Relaxed structures: Cu2ZnGeS2Se2

In Cu2ZnGeS2Se2, every Cu atom was replaced by Li, Ag or Au. Each began in the structure of Cu2ZnGeS2Se2, and the atoms and the lattice relaxed within its symmetry.

Cu2ZnGeS2Se2 (Fmm2), relaxed in r2SCAN (VASP):
{"group": "Fmm2", "cell": {"a": 7.621, "b": 7.725, "c": 10.921}, "sites": [["Cu", "8b", 0.25, 0.25, 0.002], ["Ge", "4a", 0, 0, 0.7359], ["S", "8d", 0.2404, 0, 0.6109], ["Se", "8c", 0, 0.2466, 0.8669], ["Zn", "4a", 0, 0, 0.2311]]}

Cu2ZnGeS2Se2 (Fmm2), relaxed in PBEsol (VASP):
{"group": "Fmm2", "cell": {"a": 7.589, "b": 7.695, "c": 10.835}, "sites": [["Cu", "8b", 0.25, 0.25, 0.0023], ["Ge", "4a", 0, 0, 0.736], ["S", "8d", 0.2418, 0, 0.6092], ["Se", "8c", 0, 0.2483, 0.8685], ["Zn", "4a", 0, 0, 0.2305]]}

Cu2ZnGeS2Se2 (Fmm2), relaxed in SOGGA11 (VASP):
{"group": "Fmm2", "cell": {"a": 7.657, "b": 7.823, "c": 10.889}, "sites": [["Cu", "8b", 0.25, 0.25, 0.0027], ["Ge", "4a", 0, 0, 0.7379], ["S", "8d", 0.2369, 0, 0.6108], ["Se", "8c", 0, 0.2467, 0.8669], ["Zn", "4a", 0, 0, 0.2277]]}

Cu2ZnGeS2Se2 (Fmm2), relaxed in r2SCAN0 (VASP):
{"group": "Fmm2", "cell": {"a": 7.59, "b": 7.714, "c": 10.965}, "sites": [["Cu", "8b", 0.25, 0.25, 0.0014], ["Ge", "4a", 0, 0, 0.7358], ["S", "8d", 0.2378, 0, 0.6136], ["Se", "8c", 0, 0.2438, 0.8642], ["Zn", "4a", 0, 0, 0.2323]]}

Cu2ZnGeS2Se2 (Fmm2), relaxed in LDA (SIESTA):
{"group": "Fmm2", "cell": {"a": 7.558, "b": 7.696, "c": 10.817}, "sites": [["Cu", "8b", 0.25, 0.25, 0.0043], ["Ge", "4a", 0, 0, 0.736], ["S", "8d", 0.2432, 0, 0.6078], ["Se", "8c", 0, 0.2497, 0.3687], ["Zn", "4a", 0, 0, 0.229]]}

Li2ZnGeS2Se2 (Fmm2), relaxed in PBEsol (VASP):
{"group": "Fmm2", "cell": {"a": 7.523, "b": 7.718, "c": 11.566}, "sites": [["Ge", "4a", 0, 0, 0.7372], ["Li", "8b", 0.25, 0.25, 0.4997], ["S", "8d", 0.2386, 0, 0.6199], ["Se", "8c", 0, 0.2452, 0.8589], ["Zn", "4a", 0, 0, 0.2326]]}

Li2ZnGeS2Se2 (Fmm2), relaxed in LDA (SIESTA):
{"group": "Fmm2", "cell": {"a": 7.508, "b": 7.717, "c": 11.335}, "sites": [["Ge", "4a", 0, 0, 0.7376], ["Li", "8b", 0.25, 0.25, 0.5], ["S", "8d", 0.2398, 0, 0.6165], ["Se", "8c", 0, 0.2469, 0.8622], ["Zn", "4a", 0, 0, 0.2317]]}

Ag2ZnGeS2Se2 (Fmm2), relaxed in r2SCAN0 (VASP):
{"group": "Fmm2", "cell": {"a": 7.605, "b": 7.836, "c": 12.324}, "sites": [["Ag", "8b", 0.25, 0.25, 0.4993], ["Ge", "4a", 0, 0, 0.7371], ["S", "8d", 0.237, 0, 0.6297], ["Se", "8c", 0, 0.2424, 0.8488], ["Zn", "4a", 0, 0, 0.2338]]}

Ag2ZnGeS2Se2 (Fmm2), relaxed in LDA (SIESTA):
{"group": "Fmm2", "cell": {"a": 7.56, "b": 7.889, "c": 11.969}, "sites": [["Ag", "8b", 0.25, 0.25, 0.0027], ["Ge", "4a", 0, 0, 0.7374], ["S", "8d", 0.2418, 0, 0.623], ["Se", "8c", 0, 0.2481, 0.8532], ["Zn", "4a", 0, 0, 0.2314]]}

Au2ZnGeS2Se2 (Fmm2), unstable to distortion according to a learned potential, relaxed in PBEsol (VASP):
{"group": "Fmm2", "cell": {"a": 7.657, "b": 8.037, "c": 11.64}, "sites": [["Au", "8b", 0.25, 0.25, 0.006], ["Ge", "4a", 0, 0, 0.7358], ["S", "8d", 0.2426, 0, 0.6195], ["Se", "8c", 0, 0.2465, 0.8537], ["Zn", "4a", 0, 0, 0.2323]]}

Au2ZnGeS2Se2 (Fmm2), unstable to distortion according to a learned potential, relaxed in LDA (SIESTA):
{"group": "Fmm2", "cell": {"a": 7.561, "b": 8.122, "c": 11.634}, "sites": [["Au", "8b", 0.25, 0.25, 0.0103], ["Ge", "4a", 0, 0, 0.7361], ["S", "8d", 0.2445, 0, 0.6171], ["Se", "8c", 0, 0.2485, 0.8523], ["Zn", "4a", 0, 0, 0.2311]]}
